Relaxed structures: ZnHg2S2Se

Films of ZnHg2S2Se with (11-20) faces were cut to different thicknesses. Each has the bulk's composition, and bare surfaces. Indices refer to the conventional cell of the ordered crystal (P3m1). The in-plane lattice was held at the bulk's, and all atoms relaxed.

ZnHg2S2Se (P3m1), relaxed in PBE (GPAW):
{"group": "P3m1", "cell": {"a": 4.153, "c": 10.346}, "sites": [["Hg", "1a", 0, 0, 0.9854], ["Hg", "1c", "2/3", "1/3", 0.3566], ["S", "1b", "1/3", "2/3", 0.8932], ["S", "1c", "2/3", "1/3", 0.6042], ["Se", "1a", 0, 0, 0.2437], ["Zn", "1b", "1/3", "2/3", 0.6669]]}

The (11-20) surface of ZnHg2S2Se (P3m1), 4.2 Å film, relaxed in PBE (GPAW):
12
Lattice="10.3462 0 0 0 7.1924 0 0 0 15.0786" pbc="T T F"
Se 7.911 3.799 6.083
S 1.157 1.268 6.342
S 4.272 6.231 6.615
Hg 10.316 3.4 7.078
Zn 3.264 1.028 7.216
Hg 6.705 5.852 7.244
Hg 6.705 2.256 7.835
Zn 3.264 4.624 7.863
Hg 10.316 6.997 8.001
S 4.272 2.635 8.463
S 1.157 4.864 8.736
Se 7.911 0.203 8.996

The (11-20) surface of ZnHg2S2Se (P3m1), 6.2 Å film, relaxed in PBE (GPAW):
18
Lattice="10.3462 0 0 0 7.1924 0 0 0 17.1572" pbc="T T F"
Se 7.752 3.558 6.142
S 1.177 1.217 6.337
S 4.111 6.144 6.608
Hg 10.273 3.351 6.791
Hg 6.571 5.792 6.824
Zn 3.332 1.074 7.075
Se 7.96 0.096 8.579
Hg 0.355 0.15 8.579
S 4.267 2.604 8.579
Hg 6.988 2.612 8.579
S 1.081 4.842 8.579
Zn 3.447 4.963 8.579
Zn 3.332 1.074 10.082
Hg 6.571 5.792 10.333
Hg 10.273 3.351 10.366
S 4.111 6.144 10.549
S 1.177 1.217 10.82
Se 7.752 3.558 11.015

The (11-20) surface of ZnHg2S2Se (P3m1), 8.3 Å film, relaxed in PBE (GPAW):
24
Lattice="10.3462 0 0 0 7.1924 0 0 0 19.2359" pbc="T T F"
Se 7.848 3.635 6.017
S 1.191 1.277 6.281
S 4.119 6.127 6.679
Hg 10.303 3.4 6.955
Hg 6.583 5.74 6.955
Zn 3.271 1.025 7.208
Hg 6.803 2.438 8.155
Hg 0.157 7.182 8.197
Zn 3.444 4.891 8.542
Se 7.871 0.058 8.709
S 4.222 2.546 8.667
S 1.091 4.835 8.711
S 1.091 1.239 10.525
Se 7.871 3.654 10.527
S 4.222 6.142 10.569
Zn 3.444 1.295 10.694
Hg 0.157 3.586 11.039
Hg 6.803 6.035 11.081
Zn 3.271 4.621 12.028
Hg 6.583 2.144 12.281
Hg 10.303 6.996 12.281
S 4.119 2.531 12.557
S 1.191 4.873 12.955
Se 7.848 0.039 13.219
